Tetragonal CaAgSe2 from first principles

The starting structure is a calculated one from the Open Quantum Materials Database.

VASP relaxed the cell in r2SCAN, with PBE PAW potentials (Ca_sv, Se, Ag), a 520 eV cutoff, Gaussian smearing of 0.1 eV. That geometry also served for the hybrid HSE06 (VASP) and RPA@r2SCAN (VASP). A copy was also relaxed with PBEsol (GPAW).

Computing times, on virtual CPUs of a shared Intel Xeon server
Method | k-points | One run
r2SCAN (VASP) | 9×9×7 | not given
r2SCAN (GPAW) | 9×9×7 | 1.7 min on 8 CPUs
PBEsol (GPAW) | 9×9×7 | 95 s on 2 CPUs
r2SCAN-L (VASP) | 9×9×7 | not given
TPSS (VASP) | 9×9×7 | not given
HSE06 (VASP) | 8×8×6 | not given
RPA@r2SCAN (VASP) | n/a | not given
One run is the wall time to compute the 4-atom cell from scratch, at fixed geometry with those k-points, plus any analysis of its bands, orbitals and charges, which differs between methods. HSE06 (VASP) takes its exact exchange from every second k-point along each axis. The RPA's time for a cell covers about twenty starts of its program, on the primitive cell and several k-meshes, which count as one run.

A machine-learned potential finds that this structure, once disturbed, distorts and gains at least 56 meV per atom. The RPA's numerical error is about 5 meV per atom in a crystal with a clear gap and 15 in one without, or at times three times that, so it doesn't resolve smaller differences. The Fermi velocity is from interpolated bands, which at times puts it 10 to 20% too low. HSE06 tends to make a metal's bands too wide and its moments too large, so a GGA is often nearer to measurement. The density of states is a broadened average over interpolated bands, and can be 20% or more from the value at the Fermi level itself.

Formation energy (eV/atom): r2SCAN gives −1.117, PBEsol gives −0.947, RPA@r2SCAN gives −1.045
Volume per atom (Å³): r2SCAN gives 23.58, PBEsol gives 22.66
Density of states at E_F (states/eV per atom): r2SCAN gives 0.37, HSE06 gives 0.27, PBEsol gives 0.36
Mean Fermi velocity (10⁵ m/s): r2SCAN gives 6.2, HSE06 gives 8.8, PBEsol gives 6.3

It has no band gap in r2SCAN, and the states at the Fermi level are mainly Se p and Ag d. It has none in HSE06 either.

At 0 K, local-orbital WC in the program SIESTA finds a vibration that is very soft or unstable.

The crystal is tetragonal, P4/mmm (No. 123), with a = 4.053 Å, c = 5.742 Å. Its sites are Ca 1d (1/2, 1/2, 1/2); Se 1b (0, 0, 1/2), 1c (1/2, 1/2, 0); Ag 1a (0, 0, 0).